Relaxed structures: Co3CuInBi

In Co3CuInBi, every Bi atom was replaced by Sn or Sb. Each began in the structure of Co3CuInBi, and the atoms and the lattice relaxed within its symmetry.

Co3CuInBi (P3m1), spin-polarized, relaxed in AM05 (VASP):
{"group": "P3m1", "cell": {"a": 4.272, "c": 5.272}, "sites": [["Bi", "1c", "2/3", "1/3", 0.3098], ["Co", "1a", 0, 0, 0.4934], ["Co", "1b", "1/3", "2/3", 0.1895], ["Co", "1c", "2/3", "1/3", 0.8212], ["Cu", "1a", 0, 0, 0.9796], ["In", "1b", "1/3", "2/3", 0.7065]]}

Co3CuInBi (P3m1), spin-polarized, relaxed in N12 (VASP):
{"group": "P3m1", "cell": {"a": 4.286, "c": 5.288}, "sites": [["Bi", "1c", "2/3", "1/3", 0.3098], ["Co", "1a", 0, 0, 0.4944], ["Co", "1b", "1/3", "2/3", 0.189], ["Co", "1c", "2/3", "1/3", 0.8203], ["Cu", "1a", 0, 0, 0.9792], ["In", "1b", "1/3", "2/3", 0.7074]]}

Co3CuInBi (P3m1), spin-polarized, relaxed in r2SCAN (VASP) (doubtful):
{"group": "P3m1", "cell": {"a": 4.354, "c": 5.414}, "sites": [["Bi", "1c", "2/3", "1/3", 0.3118], ["Co", "1a", 0, 0, 0.4792], ["Co", "1b", "1/3", "2/3", 0.197], ["Co", "1c", "2/3", "1/3", 0.8298], ["Cu", "1a", 0, 0, 0.9701], ["In", "1b", "1/3", "2/3", 0.7121]]}

Co3CuInBi (P3m1), spin-polarized, relaxed in vdW-DF-cx (SIESTA):
{"group": "P3m1", "cell": {"a": 4.33, "c": 5.358}, "sites": [["Bi", "1c", "2/3", "1/3", 0.3108], ["Co", "1a", 0, 0, 0.497], ["Co", "1b", "1/3", "2/3", 0.1864], ["Co", "1c", "2/3", "1/3", 0.8227], ["Cu", "1a", 0, 0, 0.9775], ["In", "1b", "1/3", "2/3", 0.7057]]}

Co3CuInSn (P3m1), relaxed in AM05 (VASP):
{"group": "P3m1", "cell": {"a": 4.2, "c": 5.18}, "sites": [["Co", "1a", 0, 0, 0.4926], ["Co", "1b", "1/3", "2/3", 0.1787], ["Co", "1c", "2/3", "1/3", 0.8294], ["Cu", "1a", 0, 0, 0.9931], ["In", "1b", "1/3", "2/3", 0.6923], ["Sn", "1c", "2/3", "1/3", 0.3139]]}

Co3CuInSn (P3m1), relaxed in N12 (VASP):
{"group": "P3m1", "cell": {"a": 4.21, "c": 5.193}, "sites": [["Co", "1a", 0, 0, 0.4921], ["Co", "1b", "1/3", "2/3", 0.1806], ["Co", "1c", "2/3", "1/3", 0.8276], ["Cu", "1a", 0, 0, 0.9929], ["In", "1b", "1/3", "2/3", 0.6945], ["Sn", "1c", "2/3", "1/3", 0.3123]]}

Co3CuInSn (P3m1), relaxed in r2SCAN (VASP):
{"group": "P3m1", "cell": {"a": 4.225, "c": 5.211}, "sites": [["Co", "1a", 0, 0, 0.4924], ["Co", "1b", "1/3", "2/3", 0.1796], ["Co", "1c", "2/3", "1/3", 0.8289], ["Cu", "1a", 0, 0, 0.9926], ["In", "1b", "1/3", "2/3", 0.6934], ["Sn", "1c", "2/3", "1/3", 0.3131]]}

Co3CuInSn (P3m1), relaxed in r2SCAN-L (VASP):
{"group": "P3m1", "cell": {"a": 4.245, "c": 5.234}, "sites": [["Co", "1a", 0, 0, 0.492], ["Co", "1b", "1/3", "2/3", 0.1799], ["Co", "1c", "2/3", "1/3", 0.8289], ["Cu", "1a", 0, 0, 0.9923], ["In", "1b", "1/3", "2/3", 0.6934], ["Sn", "1c", "2/3", "1/3", 0.3135]]}

Co3CuInSn (P3m1), relaxed in vdW-DF-cx (SIESTA):
{"group": "P3m1", "cell": {"a": 4.247, "c": 5.244}, "sites": [["Co", "1a", 0, 0, 0.4926], ["Co", "1b", "1/3", "2/3", 0.1781], ["Co", "1c", "2/3", "1/3", 0.8299], ["Cu", "1a", 0, 0, 0.9927], ["In", "1b", "1/3", "2/3", 0.6923], ["Sn", "1c", "2/3", "1/3", 0.3145]]}

Co3CuInSb (P3m1), spin-polarized, relaxed in AM05 (VASP):
{"group": "P3m1", "cell": {"a": 4.2, "c": 5.194}, "sites": [["Co", "1a", 0, 0, 0.4832], ["Co", "1b", "1/3", "2/3", 0.1917], ["Co", "1c", "2/3", "1/3", 0.8276], ["Cu", "1a", 0, 0, 0.9844], ["In", "1b", "1/3", "2/3", 0.7024], ["Sb", "1c", "2/3", "1/3", 0.3107]]}

Co3CuInSb (P3m1), spin-polarized, relaxed in N12 (VASP):
{"group": "P3m1", "cell": {"a": 4.202, "c": 5.199}, "sites": [["Co", "1a", 0, 0, 0.4819], ["Co", "1b", "1/3", "2/3", 0.1935], ["Co", "1c", "2/3", "1/3", 0.8264], ["Cu", "1a", 0, 0, 0.9845], ["In", "1b", "1/3", "2/3", 0.7039], ["Sb", "1c", "2/3", "1/3", 0.3097]]}

Co3CuInSb (P3m1), spin-polarized, relaxed in r2SCAN (VASP) (doubtful):
{"group": "P3m1", "cell": {"a": 4.261, "c": 5.292}, "sites": [["Co", "1a", 0, 0, 0.4754], ["Co", "1b", "1/3", "2/3", 0.1965], ["Co", "1c", "2/3", "1/3", 0.8315], ["Cu", "1a", 0, 0, 0.9804], ["In", "1b", "1/3", "2/3", 0.7049], ["Sb", "1c", "2/3", "1/3", 0.3113]]}

Co3CuInSb (P3m1), spin-polarized, relaxed in vdW-DF-cx (SIESTA):
{"group": "P3m1", "cell": {"a": 4.255, "c": 5.267}, "sites": [["Co", "1a", 0, 0, 0.4833], ["Co", "1b", "1/3", "2/3", 0.1915], ["Co", "1c", "2/3", "1/3", 0.8282], ["Cu", "1a", 0, 0, 0.9821], ["In", "1b", "1/3", "2/3", 0.7034], ["Sb", "1c", "2/3", "1/3", 0.3114]]}
